Computed properties of V6C3P (R3)

V6C3P was modelled from Ta6C3N (R3) by replacing Ta by V, then replacing N by P.

How was it computed?
The geometry is from r2SCAN (VASP, 520 eV cutoff) under symmetry constraints. Single-point runs followed with the hybrid HSE06 (VASP). Values from PBEsol (VASP) and the machine-learned potential PET-OMAD-S follow a separate relaxation.

Computing times, on virtual CPUs of a shared AMD EPYC server
Method | k-points | One run
r2SCAN (VASP) | 7×7×7 | not given
r2SCAN (GPAW) | 7×7×7 | 7 min on 8 CPUs
PBEsol (VASP) | 7×7×7 | not given
MS0 (VASP) | 7×7×7 | not given
SCAN (VASP) | 7×7×7 | not given
HSE06 (VASP) | 6×6×6 | not given
HSE12 (VASP) | 6×6×6 | not given
PET-OMAD-S | n/a | under 1 s on 1 CPU
PBEsol+DMFT (w2dynamics) | 8×8×8 | not given
One run is the wall time to compute the 10-atom cell from scratch, at fixed geometry with those k-points, plus any analysis of its bands, orbitals and charges, which differs between methods. HSE06 (VASP) takes its exact exchange from every second k-point along each axis. HSE12 (VASP) takes its exact exchange from every second k-point along each axis. DMFT's k-points and times are for primitive cells, which can have fewer atoms, and one run covers its bands and all the iterations of its loop.

The formation energy's elemental references include diamond-cubic C and orthorhombic P. HSE06 tends to make a metal's bands too wide and its moments too large, so a GGA is often nearer to measurement. The density of states is a broadened average over interpolated bands, and can be 20% or more from the value at the Fermi level itself.

What does the calculation predict?
Formation energy (eV/atom): r2SCAN gives −0.533, PBEsol gives −0.497
Volume per atom (Å³): r2SCAN gives 11.14, PBEsol gives 10.92, PET-OMAD-S gives 10.88
Bulk modulus (GPa): PET-OMAD-S gives 233
Density of states at E_F (states/eV per atom): r2SCAN gives 0.68, HSE06 gives 0.37, PBEsol gives 0.79

It has no band gap in r2SCAN, and the states at the Fermi level are mainly V d. It has none in HSE06 or HSE12 either. The tight-binding model GFN1-xTB disagrees on the bulk modulus, giving 148 GPa. Dynamical mean-field theory (PBEsol+DMFT in w2dynamics; U = 5.8 eV and J = 0.64 eV on V d; a static U of 2 eV on P p) describes the paramagnet at 600 K. Such results depend on U and J, and some true Mott insulators stay metals. The paramagnet is a Fermi liquid. It has a mass enhancement of 1.3 and no large unscreened d moment.

What is known of its stability?
At 0 K, PET-OMAD-S finds no imaginary vibration in a supercell of 80 atoms.

Where are the atoms?
{"space_group": "R3 (No. 146, hexagonal axes)", "abc_angstrom": [5.335, 5.335, 13.555], "angles": [90, 90, 120], "sites": [["C", "3a", 0, 0, 0.0892], ["C", "3a", 0, 0, 0.4133], ["C", "3a", 0, 0, 0.891], ["P", "3a", 0, 0, 0.6361], ["V", "9b", 0.3389, 0.0838, 0.3244], ["V", "9b", 0.3195, 0.3372, 0.1661]]}